Mg2Ga2S2Se3 (P-3m1)

The starting structure is a calculated one, made by putting other elements into a structure from the Materials Project or the Crystallography Open Database and relaxing it with the learned potential PET-OMat.

Structure relaxed by HSE06+D3 in the program VASP. Relaxed separately: r2SCAN+D3(BJ) (our DFT code) and the machine-learned potential PET-OMat-S+D3(BJ).

Computing times, on virtual CPUs of a shared AMD EPYC server
Method | k-points | One run
HSE06+D3 (VASP) | 4×4×1 | not given
r2SCAN+D3(BJ) (our DFT code) | 8×8×2 | 45 s on 1 CPU
r2SCAN+D3(BJ)-ATM (our DFT code) | 8×8×2 | 61 s on 2 CPUs
MGGAC (VASP) | 8×8×2 | not given
DD-RSH-CAM (our DFT code) | 5×5×1 | 67 s on 1 CPU
PET-OMat-S+D3(BJ) | n/a | under 1 s on 1 CPU
One run is the wall time to compute the 9-atom cell from scratch, at fixed geometry with those k-points, plus any analysis of its bands, orbitals and charges, which differs between methods. One run of DD-RSH-CAM (our DFT code) leaves out the run for its permittivity. Semilocal runs correct the energies, forces and stresses of HSE06+D3 (VASP) for a coarse k-mesh, and a single run's time leaves them out.

The formation energy's elemental references include the S8 molecule. HSE06+D3 (VASP): In tests on layered crystals, this functional mostly had a layer's own lattice within 1%, but put the layers 2 to 3% too far apart. The HSE06+D3 k-mesh is coarse, which can put its gap about 0.05 eV off.

The crystal is trigonal (P-3m1). Its primitive cell in extended XYZ format, in Å:
9
Lattice="3.8152 0 0 -1.9076 3.3041 0 0 0 15.7468" pbc="T T T"
Mg 0 2.203 1.596
Mg 1.908 1.101 14.151
S 0 2.203 12.875
S 1.908 1.101 2.872
Ga 0 2.203 10.692
Ga 1.908 1.101 5.055
Se 0 0 0
Se 0 2.203 6.157
Se 1.908 1.101 9.59

Property | Method and value
Band gap (eV) | HSE06+D3 gives 1.66, r2SCAN+D3(BJ) gives 1.22
Formation energy (eV/atom) | r2SCAN+D3(BJ) gives −1.175, PET-OMat-S+D3(BJ) gives −1.012
Volume per atom (Å³) | HSE06+D3 gives 22.06, r2SCAN+D3(BJ) gives 21.89, PET-OMat-S+D3(BJ) gives 21.98
Bulk modulus (GPa) | PET-OMat-S+D3(BJ) gives 39
Harmonic-mean electron mass (m_e) | r2SCAN+D3(BJ) gives 0.172
Harmonic-mean hole mass (m_e) | r2SCAN+D3(BJ) gives 0.57

In HSE06+D3 the conduction edge is mainly Ga s and Se s. rVV10 in the program VASP disagrees on the band gap, giving 0.29 eV. All-electron LDA in the program FLEUR disagrees on the band gap, giving 0.56 eV.

At 0 K, HSE06+D3 finds no imaginary vibration at the zone centre.